Relaxed structures: CdSnF6

In CdSnF6, every Cd atom was replaced by Ca, Cu or Ba. Each began in the structure of CdSnF6, and the atoms and the lattice relaxed within its symmetry.

CuSnF6 (R-3), spin-polarized, unstable to distortion according to a learned potential, relaxed in PBE (VASP):
{"group": "R-3", "cell": {"a": 5.356, "c": 13.992}, "sites": [["Cu", "3b", 0, 0, 0.5], ["F", "18f", 0.0015, 0.3933, 0.7493], ["Sn", "3a", 0, 0, 0]]}

BaSnF6 (R-3), relaxed in PBE (VASP):
{"group": "R-3", "cell": {"a": 6.364, "c": 16.027}, "sites": [["Ba", "3b", 0, 0, 0.5], ["F", "18f", 0.0467, 0.4569, 0.7389], ["Sn", "3a", 0, 0, 0]]}

CaSnF6 (R-3), held on the lattice of CdSnF6, relaxed in PBE (VASP):
{"group": "R-3", "cell": {"a": 5.579, "c": 14.838}, "sites": [["Ca", "3b", 0, 0, 0.5], ["F", "18f", 0.0243, 0.3954, 0.7447], ["Sn", "3a", 0, 0, 0]]}
